Relaxed structures: HfAuGa

Biaxial strain was applied to HfAuGa in the (0001) plane. Positive strain is tensile. The atoms and the rest of the lattice relaxed, so that the only stress is the imposed one.

HfAuGa (P-6m2), +1.5% biaxial strain in the (0001) plane, relaxed in PBE (GPAW):
{"group": "P-6m2", "cell": {"a": 4.548, "c": 6.226}, "sites": [["Au", "2h", "1/3", "2/3", 0.2557], ["Ga", "2i", "2/3", "1/3", 0.2369], ["Hf", "1a", 0, 0, 0], ["Hf", "1b", 0, 0, 0.5]]}

HfAuGa (P-6m2), +3% biaxial strain in the (0001) plane, relaxed in PBE (GPAW):
{"group": "P-6m2", "cell": {"a": 4.615, "c": 6.161}, "sites": [["Au", "2h", "1/3", "2/3", 0.2549], ["Ga", "2i", "2/3", "1/3", 0.2363], ["Hf", "1a", 0, 0, 0], ["Hf", "1b", 0, 0, 0.5]]}

HfAuGa (P-6m2), +4.5% biaxial strain in the (0001) plane, relaxed in PBE (GPAW):
{"group": "P-6m2", "cell": {"a": 4.682, "c": 6.1}, "sites": [["Au", "2h", "1/3", "2/3", 0.254], ["Ga", "2i", "2/3", "1/3", 0.2366], ["Hf", "1a", 0, 0, 0], ["Hf", "1b", 0, 0, 0.5]]}

HfAuGa (P-6m2), +4.5% biaxial strain in the (0001) plane, other dimensions held, relaxed in PBE (GPAW):
{"group": "P-6m2", "cell": {"a": 4.682, "c": 6.31}, "sites": [["Au", "2h", "1/3", "2/3", 0.257], ["Ga", "2i", "2/3", "1/3", 0.2334], ["Hf", "1a", 0, 0, 0], ["Hf", "1b", 0, 0, 0.5]]}
